Computed properties of Ru3InSiGe (I4/mmm)

Ru3InSiGe was built from Ru3ZnSi2 (P4/mmm) by replacing 50% of the Si by Ge in an ordered pattern, then replacing Zn by In.

PBEsol: plane-wave DFT (our DFT code), gave the structure
PET-OMat-S: machine-learned potential, relaxed for itself
r2SCAN: meta-GGA DFT (our DFT code), relaxed for itself
BEEF-vdW: plane-wave DFT (VASP), relaxed for itself

Computing times, on virtual CPUs of a shared AMD EPYC server
Method | k-points | One run
PBEsol (our DFT code) | 7×7×7 | 41 s on 1 CPU
BEEF-vdW (VASP) | 7×7×7 | not given
r2SCAN (our DFT code) | 7×7×7 | 36 s on 1 CPU
PET-OMat-S | n/a | under 1 s on 1 CPU
One run is the wall time to compute the 12-atom cell from scratch, at fixed geometry with those k-points, plus any analysis of its bands, orbitals and charges, which differs between methods.

BEEF-vdW is a GGA with nonlocal correlation for dispersion forces, fitted with surface chemistry in mind. The density of states is a broadened average over interpolated bands, and can be 20% or more from the value at the Fermi level itself.

data_Ru3InSiGe
_symmetry_space_group_name_H-M 'I4/mmm'
_symmetry_Int_Tables_number 139
_cell_length_a 4.213
_cell_length_b 4.213
_cell_length_c 18.937
_cell_angle_alpha 90
_cell_angle_beta 90
_cell_angle_gamma 90
loop_
_atom_site_label
_atom_site_fract_x
_atom_site_fract_y
_atom_site_fract_z
Ge1 0 0 0.3292
Si1 0 0 0.1689
In1 0 0 0.5
In2 0 0 0
Ru1 0 0.5 0.25
Ru2 0 0.5 0.099

Property | PBEsol | PET-OMat-S | r2SCAN | BEEF-vdW
Formation energy (eV/atom) | −0.333 | −0.258 | −0.309 | −0.266
Volume per atom (Å³) | 14.00 | 14.50 | 14.13 | 14.62
Bulk modulus (GPa) | 219 | 190 | 216 | n/a
Density of states within 0.4 eV of E_F (states/eV per atom) | 0.49 | n/a | 0.43 | 0.53
Shear modulus (GPa) | 79 | 65 | 67 | n/a
Debye temperature from elasticity (K) | 385 | 352 | 357 | n/a
Highest phonon at Γ (cm⁻¹) | 339 | 317 | 343 | n/a

It has no band gap in PBEsol, and the states at the Fermi level are mainly Ru d.

At 0 K, PBEsol finds no imaginary vibration at the zone centre, though r2SCAN finds it unstable, with imaginary vibration at the zone centre (down to 46i cm⁻¹).